Crystal record: PbCdSn2Se2S2 (C2/m)

This crystal was modelled from PbCdSn2Se4 (C2/m; itself made from PbSnTe2 by substitution) by replacing 50% of the Se by S in an ordered pattern.

Method
VASP relaxed the cell in PBEsol, with PBE PAW potentials (S, Se, Cd, Sn_d, Pb_d), a 450 eV cutoff, Gaussian smearing of 0.02 eV. That geometry also served for the hybrid HSE06 (PySCF). A copy was also relaxed with the machine-learned potential PET-MAD-S 1.6.

Computing times, on virtual CPUs of a shared Intel Xeon server
Method | k-points | One run
PBEsol (VASP) | 6×6×3 | not given
r2SCAN (VASP) | 6×6×3 | not given
MS-PBEl (VASP) | 6×6×3 | not given
CAM-B3LYP (VASP) | 3×3×2 | not given
HSE06 (PySCF) | 3×3×2 | 33 min on 1 CPU
PET-MAD-S 1.6 | n/a | under 1 s on 1 CPU
One run is the wall time to compute the 8-atom cell from scratch, at fixed geometry with those k-points, plus any analysis of its bands, orbitals and charges, which differs between methods.

A machine-learned potential finds that this structure, once disturbed, distorts and gains at least 6 meV per atom. The HSE06 k-mesh misses a band edge, which was reached by a step of 0.46 eV along the PBEsol bands. Spin-orbit coupling is left out of the properties listed below, though the crystal holds Pb. The formation energy's elemental references include the S8 molecule.

Structure
Monoclinic, C2/m (No. 12), with a = 13.532 Å, b = 4.103 Å, c = 7.210 Å, β = 99.4°
S 4i (0.3729, 0, 0.134)
Se 4i (0.1184, 0, 0.390)
Cd 2d (0, 1/2, 1/2)
Sn 4i (0.7540, 0, 0.244)
Pb 2a (0, 0, 0)

Properties
Property | PBEsol | HSE06 | PET-MAD-S 1.6
Band gap (eV) | 0.26 | 0.67 | n/a
Formation energy (eV/atom) | −0.471 | n/a | −0.548
Volume per atom (Å³) | 24.68 | n/a | 25.59
Bulk modulus (GPa) | 59 | n/a | 49
Shear modulus (GPa) | 25 | n/a | 22

CAM-B3LYP typically makes a semiconductor's gap 2.5 eV too wide. The hybrid CAM-B3LYP in the program VASP disagrees on the band gap, giving 2.98 eV.

Stability
At 0 K, PBEsol finds a vibration that is very soft or unstable, though r2SCAN in the program VASP finds no imaginary vibration at the zone centre.